Relaxed structures: In4TeSeS2

In In4TeSeS2, every In atom was replaced by Al or Ga. Each began in the structure of In4TeSeS2, and the atoms and the lattice relaxed within its symmetry.

In4TeSeS2 (P3m1), relaxed in PBE+D3(BJ) (VASP):
{"group": "P3m1", "cell": {"a": 4.038, "c": 16.519}, "sites": [["In", "1a", 0, 0, 0.407], ["In", "1a", 0, 0, 0.5752], ["In", "1b", "1/3", "2/3", 0.0901], ["In", "1b", "1/3", "2/3", 0.9202], ["S", "1c", "2/3", "1/3", 0.1557], ["S", "1c", "2/3", "1/3", 0.8537], ["Se", "1b", "1/3", "2/3", 0.3293], ["Te", "1b", "1/3", "2/3", 0.6688]]}

Al4TeSeS2 (P3m1), relaxed in PBE+D3(BJ) (VASP):
{"group": "P3m1", "cell": {"a": 3.725, "c": 16.17}, "sites": [["Al", "1a", 0, 0, 0.4123], ["Al", "1a", 0, 0, 0.5703], ["Al", "1b", "1/3", "2/3", 0.0838], ["Al", "1b", "1/3", "2/3", 0.9252], ["S", "1c", "2/3", "1/3", 0.1443], ["S", "1c", "2/3", "1/3", 0.8644], ["Se", "1b", "1/3", "2/3", 0.3397], ["Te", "1b", "1/3", "2/3", 0.6601]]}

Ga4TeSeS2 (P3m1), relaxed in PBE+D3(BJ) (VASP):
{"group": "P3m1", "cell": {"a": 3.768, "c": 15.787}, "sites": [["Ga", "1a", 0, 0, 0.4144], ["Ga", "1a", 0, 0, 0.5684], ["Ga", "1b", "1/3", "2/3", 0.0826], ["Ga", "1b", "1/3", "2/3", 0.9272], ["S", "1c", "2/3", "1/3", 0.1459], ["S", "1c", "2/3", "1/3", 0.8633], ["Se", "1b", "1/3", "2/3", 0.3396], ["Te", "1b", "1/3", "2/3", 0.6585]]}
